Relaxed structures: BeHgMg2S4

In BeHgMg2S4, every S atom was replaced by Se or Te. Each began in the structure of BeHgMg2S4, and the atoms and the lattice relaxed within its symmetry.

BeHgMg2S4 (R3m), relaxed in LDA (Quantum ESPRESSO):
{"group": "R3m", "cell": {"a": 3.824, "c": 38.613}, "sites": [["Be", "3a", 0, 0, 0.2525], ["Hg", "3a", 0, 0, 0.5075], ["Mg", "3a", 0, 0, 0.7487], ["Mg", "3a", 0, 0, 0.9959], ["S", "3a", 0, 0, 0.058], ["S", "3a", 0, 0, 0.3057], ["S", "3a", 0, 0, 0.5712], ["S", "3a", 0, 0, 0.8106]]}

BeHgMg2Se4 (R3m), relaxed in PBEsol (our DFT code):
{"group": "R3m", "cell": {"a": 4.065, "c": 40.827}, "sites": [["Be", "3a", 0, 0, 0.2519], ["Hg", "3a", 0, 0, 0.5067], ["Mg", "3a", 0, 0, 0.749], ["Mg", "3a", 0, 0, 0.9961], ["Se", "3a", 0, 0, 0.0584], ["Se", "3a", 0, 0, 0.3058], ["Se", "3a", 0, 0, 0.5705], ["Se", "3a", 0, 0, 0.8115]]}

BeHgMg2Te4 (R3m), relaxed in PBEsol (our DFT code):
{"group": "R3m", "cell": {"a": 4.393, "c": 44.013}, "sites": [["Be", "3a", 0, 0, 0.2506], ["Hg", "3a", 0, 0, 0.5058], ["Mg", "3a", 0, 0, 0.7502], ["Mg", "3a", 0, 0, 0.9965], ["Te", "3a", 0, 0, 0.0593], ["Te", "3a", 0, 0, 0.3057], ["Te", "3a", 0, 0, 0.5689], ["Te", "3a", 0, 0, 0.8131]]}

BeHgMg2Te4 (R3m), relaxed in LDA (Quantum ESPRESSO):
{"group": "R3m", "cell": {"a": 4.352, "c": 43.597}, "sites": [["Be", "3a", 0, 0, 0.7494], ["Hg", "3a", 0, 0, 0.4942], ["Mg", "3a", 0, 0, 0.0035], ["Mg", "3a", 0, 0, 0.25], ["Te", "3a", 0, 0, 0.1871], ["Te", "3a", 0, 0, 0.4309], ["Te", "3a", 0, 0, 0.6942], ["Te", "3a", 0, 0, 0.9407]]}

BeHgMg2Se4 (R3m), held on the lattice of BeHgMg2S4, relaxed in r2SCAN (our DFT code):
{"group": "R3m", "cell": {"a": 3.885, "c": 39.107}, "sites": [["Be", "3a", 0, 0, 0.2517], ["Hg", "3a", 0, 0, 0.5078], ["Mg", "3a", 0, 0, 0.7483], ["Mg", "3a", 0, 0, 0.9964], ["Se", "3a", 0, 0, 0.0581], ["Se", "3a", 0, 0, 0.3062], ["Se", "3a", 0, 0, 0.5716], ["Se", "3a", 0, 0, 0.8099]]}

BeHgMg2Se4 (R3m), held on the lattice of BeHgMg2S4, relaxed in PBEsol (our DFT code):
{"group": "R3m", "cell": {"a": 3.865, "c": 38.93}, "sites": [["Be", "3a", 0, 0, 0.749], ["Hg", "3a", 0, 0, 0.492], ["Mg", "3a", 0, 0, 0.0037], ["Mg", "3a", 0, 0, 0.2512], ["Se", "3a", 0, 0, 0.1895], ["Se", "3a", 0, 0, 0.4282], ["Se", "3a", 0, 0, 0.6944], ["Se", "3a", 0, 0, 0.9419]]}
